Ca2MgAuN (P4/mmm)

Ca2MgAuN was modelled from Ca3ZnN (Pm-3m) by replacing 33.3% of the Ca by Mg in an ordered pattern, then replacing Zn by Au.

How was it computed?
Structure relaxed by r2SCAN in our DFT code. Relaxed separately: the hybrid HSE06 (our DFT code), PBEsol (our DFT code) and r2SCAN+SOC (our DFT code).

Computing times, on virtual CPUs of a shared AMD EPYC server
Method | k-points | One run
r2SCAN (our DFT code) | 9×8×8 | 50 s on 1 CPU
r2SCAN (VASP) | 9×8×8 | not given
PBEsol (our DFT code) | 9×8×8 | 41 s on 1 CPU
r2SCAN+SOC (our DFT code) | 9×8×8 | 92 s on 1 CPU
HSE06 (our DFT code) | 9×8×8 | 45 s on 6 CPUs
One run is the wall time to compute the 5-atom cell from scratch, at fixed geometry with those k-points, plus any analysis of its bands, orbitals and charges, which differs between methods.

A machine-learned potential finds that this structure, once disturbed, distorts and gains at least 12 meV per atom. HSE06 tends to make a metal's bands too wide and its moments too large, so a GGA is often nearer to measurement. The density of states is a broadened average over interpolated bands, and can be 20% or more from the value at the Fermi level itself.

What does the calculation predict?
Formation energy (eV/atom): r2SCAN gives −0.785, HSE06 gives −0.647, PBEsol gives −0.729, r2SCAN+SOC gives −0.797
Volume per atom (Å³): r2SCAN gives 19.84, HSE06 gives 20.10, PBEsol gives 19.44, r2SCAN+SOC gives 19.70
Bulk modulus (GPa): r2SCAN gives 67, HSE06 gives 64, PBEsol gives 67
Density of states at E_F (states/eV per atom): r2SCAN gives 0.50, HSE06 gives 0.40, PBEsol gives 0.53, r2SCAN+SOC gives 0.38
Shear modulus (GPa): r2SCAN gives 36, HSE06 gives 32, PBEsol gives 37
Debye temperature from elasticity (K): r2SCAN gives 318, HSE06 gives 304, PBEsol gives 322
Highest phonon at Γ (cm⁻¹): HSE06 gives 514, PBEsol gives 526

It has no band gap in r2SCAN. It has none in HSE06 either.

What is known of its stability?
At 0 K, PBEsol finds no imaginary vibration at the zone centre, though the machine-learned potential SevenNet-l3i5 finds a vibration that is very soft or unstable.

Where are the atoms?
The crystal is tetragonal (P4/mmm). Its primitive cell in extended XYZ format, in Å:
5
Lattice="4.1903 0 0 0 4.865 0 0 0 4.865" pbc="T T T"
N 2.095 2.432 2.432
Mg 0 2.432 2.432
Ca 2.095 0 2.432
Ca 2.095 2.432 0
Au 0 0 0